Relaxed structures: LiHTe

The amount of P in LiHTe was varied, by putting it in place of one Te atom (site 2 of 2) in cells of 24 and 12 atoms. In each cell the atoms and the lattice relaxed.

P substituting for Te (site 2 of 2) in LiHTe (Pmc21), 12.5% P, spin-polarized, relaxed in PBEsol (VASP) (doubtful):
24
Lattice="-6.6855 4.3722 -0.3787 6.6855 4.3722 -0.3787 0 -3.6135 -8.2477" pbc="T T T"
Li 1.652 2.879 -6.778
Te 0.145 5.191 -6.719
Li -1.81 3.113 -6.553
Li -1.652 -1.493 -6.399
Te -0.145 0.818 -6.34
Li 1.81 -1.259 -6.174
H 0.084 5.342 -5.035
H -0.084 0.969 -4.657
Te 3.343 2.845 -4.587
P -3.343 2.9 -4.485
H 3.343 4.526 -4.354
H -3.343 4.193 -3.858
Li 1.81 6.233 -3.059
Li -1.69 6.528 -2.856
Li -1.81 1.86 -2.68
Te -0.184 4.189 -2.599
Li 1.69 2.155 -2.477
Te 0.184 -0.183 -2.22
H -0.307 4.381 -0.928
Te 3.343 6.206 -0.724
Te -3.343 6.352 -0.607
H 0.307 0.009 -0.549
H 3.343 4.531 -0.549
H -3.343 4.673 -0.49

P substituting for Te (site 2 of 2) in LiHTe (Pmc21), 25% P, spin-polarized, relaxed in PBEsol (VASP):
12
Lattice="0 -4.3859 0.5737 -6.456 0 0 0 1.176 -8.0076" pbc="T T T"
H -3.228 -2.924 -7.338
Li -4.727 -0.659 -5.659
Li -1.729 -0.659 -5.659
Te 0 -2.89 -5.466
H 0 -2.681 -3.774
P -3.228 -0.964 -3.57
H -3.228 -0.02 -2.479
Li -4.625 -2.799 -2.387
Li -1.831 -2.799 -2.387
Te 0 -0.562 -2.288
H 0 -0.248 -0.619
Te -3.228 -2.506 0.108
